Relaxed structures: InSe

Biaxial strain was applied to InSe in the (0001) plane. Positive strain is tensile. The atoms and the rest of the lattice relaxed, so that the only stress is the imposed one.

InSe (P-6m2), relaxed in RPBE+D3 (GPAW):
{"group": "P-6m2", "cell": {"a": 4.088, "c": 16.749}, "sites": [["In", "2g", 0, 0, 0.4165], ["In", "2h", "1/3", "2/3", 0.0835], ["Se", "2h", "1/3", "2/3", 0.3408], ["Se", "2i", "2/3", "1/3", 0.1592]]}

InSe (P-6m2), -0.8% biaxial strain in the (0001) plane, relaxed in PBE+D3(BJ) (VASP):
{"group": "P-6m2", "cell": {"a": 4.006, "c": 16.719}, "sites": [["In", "2g", 0, 0, 0.4165], ["In", "2h", "1/3", "2/3", 0.0835], ["Se", "2h", "1/3", "2/3", 0.3386], ["Se", "2i", "2/3", "1/3", 0.1615]]}

InSe (P-6m2), -0.8% biaxial strain in the (0001) plane, relaxed in RPBE+D3 (GPAW):
{"group": "P-6m2", "cell": {"a": 4.055, "c": 16.856}, "sites": [["In", "2g", 0, 0, 0.4171], ["In", "2h", "1/3", "2/3", 0.0829], ["Se", "2h", "1/3", "2/3", 0.3408], ["Se", "2i", "2/3", "1/3", 0.1593]]}

InSe (P-6m2), -0.8% biaxial strain in the (0001) plane, relaxed in LDA (CP2K):
{"group": "P-6m2", "cell": {"a": 3.951, "c": 16.539}, "sites": [["In", "2g", 0, 0, 0.4169], ["In", "2h", "1/3", "2/3", 0.0831], ["Se", "2h", "1/3", "2/3", 0.3388], ["Se", "2i", "2/3", "1/3", 0.1612]]}

InSe (P-6m2), -1.6% biaxial strain in the (0001) plane, relaxed in PBE+D3(BJ) (VASP):
{"group": "P-6m2", "cell": {"a": 3.973, "c": 16.817}, "sites": [["In", "2g", 0, 0, 0.4171], ["In", "2h", "1/3", "2/3", 0.0829], ["Se", "2h", "1/3", "2/3", 0.3385], ["Se", "2i", "2/3", "1/3", 0.1616]]}

InSe (P-6m2), -1.6% biaxial strain in the (0001) plane, relaxed in RPBE+D3 (GPAW):
{"group": "P-6m2", "cell": {"a": 4.023, "c": 16.961}, "sites": [["In", "2g", 0, 0, 0.4177], ["In", "2h", "1/3", "2/3", 0.0823], ["Se", "2h", "1/3", "2/3", 0.3408], ["Se", "2i", "2/3", "1/3", 0.1593]]}

InSe (P-6m2), -1.6% biaxial strain in the (0001) plane, relaxed in LDA (CP2K):
{"group": "P-6m2", "cell": {"a": 3.92, "c": 16.648}, "sites": [["In", "2g", 0, 0, 0.4175], ["In", "2h", "1/3", "2/3", 0.0825], ["Se", "2h", "1/3", "2/3", 0.3389], ["Se", "2i", "2/3", "1/3", 0.1612]]}

InSe (P-6m2), -2.4% biaxial strain in the (0001) plane, relaxed in PBE+D3(BJ) (VASP):
{"group": "P-6m2", "cell": {"a": 3.941, "c": 16.909}, "sites": [["In", "2g", 0, 0, 0.4176], ["In", "2h", "1/3", "2/3", 0.0824], ["Se", "2h", "1/3", "2/3", 0.3384], ["Se", "2i", "2/3", "1/3", 0.1617]]}

InSe (P-6m2), -2.4% biaxial strain in the (0001) plane, relaxed in RPBE+D3 (GPAW):
{"group": "P-6m2", "cell": {"a": 3.99, "c": 17.065}, "sites": [["In", "2g", 0, 0, 0.4182], ["In", "2h", "1/3", "2/3", 0.0817], ["Se", "2h", "1/3", "2/3", 0.3407], ["Se", "2i", "2/3", "1/3", 0.1593]]}

InSe (P-6m2), -2.4% biaxial strain in the (0001) plane, relaxed in LDA (CP2K):
{"group": "P-6m2", "cell": {"a": 3.888, "c": 16.756}, "sites": [["In", "2g", 0, 0, 0.4181], ["In", "2h", "1/3", "2/3", 0.0819], ["Se", "2h", "1/3", "2/3", 0.3389], ["Se", "2i", "2/3", "1/3", 0.1611]]}

InSe (P-6m2), -2.4% biaxial strain in the (0001) plane, other dimensions held, relaxed in PBE+D3(BJ) (VASP):
{"group": "P-6m2", "cell": {"a": 3.941, "c": 16.614}, "sites": [["In", "2g", 0, 0, 0.4165], ["In", "2h", "1/3", "2/3", 0.0835], ["Se", "2h", "1/3", "2/3", 0.3363], ["Se", "2i", "2/3", "1/3", 0.1638]]}

InSe (P-6m2), -2.4% biaxial strain in the (0001) plane, other dimensions held, relaxed in RPBE+D3 (GPAW):
{"group": "P-6m2", "cell": {"a": 3.99, "c": 16.748}, "sites": [["In", "2g", 0, 0, 0.4171], ["In", "2h", "1/3", "2/3", 0.0829], ["Se", "2h", "1/3", "2/3", 0.3386], ["Se", "2i", "2/3", "1/3", 0.1615]]}

InSe (P-6m2), -2.4% biaxial strain in the (0001) plane, other dimensions held, relaxed in LDA (CP2K):
{"group": "P-6m2", "cell": {"a": 3.888, "c": 16.427}, "sites": [["In", "2g", 0, 0, 0.4168], ["In", "2h", "1/3", "2/3", 0.0832], ["Se", "2h", "1/3", "2/3", 0.3364], ["Se", "2i", "2/3", "1/3", 0.1637]]}
